Relaxed structures: Nb3Ge

The amount of Bi in Nb3Ge was varied, by putting it in place of one Ge atom in cells of 32 and 16 atoms. In each cell the atoms and the lattice relaxed.

Bi substituting for Ge in Nb3Ge (Pm-3n), 12.5% Bi, relaxed in r2SCAN (VASP):
{"group": "Im-3", "cell": {"a": 10.346}, "sites": [["Bi", "2a", 0, 0, 0], ["Ge", "6b", 0, 0, 0.5], ["Ge", "8c", 0.25, 0.25, 0.25], ["Nb", "24g", 0, 0.249, 0.3752], ["Nb", "24g", 0, 0.2582, 0.1273]]}

Bi substituting for Ge in Nb3Ge (Pm-3n), 12.5% Bi, relaxed in PBE (GPAW):
{"group": "Im-3", "cell": {"a": 10.367}, "sites": [["Bi", "2a", 0, 0, 0], ["Ge", "6b", 0, 0, 0.5], ["Ge", "8c", 0.25, 0.25, 0.25], ["Nb", "24g", 0, 0.249, 0.375], ["Nb", "24g", 0, 0.2584, 0.1272]]}

Bi substituting for Ge in Nb3Ge (Pm-3n), 25% Bi, relaxed in r2SCAN (VASP):
{"group": "Fm-3", "cell": {"a": 10.404}, "sites": [["Bi", "4a", 0, 0, 0], ["Ge", "4b", 0, 0, 0.5], ["Ge", "8c", 0.25, 0.25, 0.25], ["Nb", "48h", 0, 0.1256, 0.2582]]}

Bi substituting for Ge in Nb3Ge (Pm-3n), 25% Bi, relaxed in PBE (GPAW):
{"group": "Fm-3", "cell": {"a": 10.424}, "sites": [["Bi", "4a", 0, 0, 0], ["Ge", "4b", 0, 0, 0.5], ["Ge", "8c", 0.25, 0.25, 0.25], ["Nb", "48h", 0, 0.1262, 0.2583]]}
